Relaxed structures: MgGeAs2

In MgGeAs2, every As atom was replaced by Sb or Bi. Each began in the structure of MgGeAs2, and the atoms and the lattice relaxed within its symmetry.

MgGeAs2 (I-42d), relaxed in r2SCAN+D3(BJ)-ATM:
{"group": "I-42d", "cell": {"a": 5.94, "c": 11.045}, "sites": [["As", "8d", 0.2252, 0.75, 0.625], ["Ge", "4b", 0, 0, 0.5], ["Mg", "4a", 0, 0, 0]]}

MgGeAs2 (I-42d), relaxed in HISS:
{"group": "I-42d", "cell": {"a": 5.941, "c": 11.032}, "sites": [["As", "8d", 0.2224, 0.75, 0.625], ["Ge", "4b", 0, 0, 0.5], ["Mg", "4a", 0, 0, 0]]}

MgGeSb2 (I-42d), relaxed in r2SCAN+D3(BJ)-ATM:
{"group": "I-42d", "cell": {"a": 6.402, "c": 12.103}, "sites": [["Ge", "4b", 0, 0, 0.5], ["Mg", "4a", 0, 0, 0], ["Sb", "8d", 0.2286, 0.75, 0.625]]}

MgGeSb2 (I-42d), relaxed in HISS:
{"group": "I-42d", "cell": {"a": 6.4, "c": 12.07}, "sites": [["Ge", "4b", 0, 0, 0.5], ["Mg", "4a", 0, 0, 0], ["Sb", "8d", 0.2257, 0.75, 0.625]]}

MgGeBi2 (I-42d), relaxed in r2SCAN+D3(BJ)-ATM:
{"group": "I-42d", "cell": {"a": 6.588, "c": 12.496}, "sites": [["Bi", "8d", 0.2329, 0.75, 0.625], ["Ge", "4b", 0, 0, 0.5], ["Mg", "4a", 0, 0, 0]]}

MgGeBi2 (I-42d), relaxed in HISS:
{"group": "I-42d", "cell": {"a": 6.587, "c": 12.437}, "sites": [["Bi", "8d", 0.23, 0.75, 0.625], ["Ge", "4b", 0, 0, 0.5], ["Mg", "4a", 0, 0, 0]]}
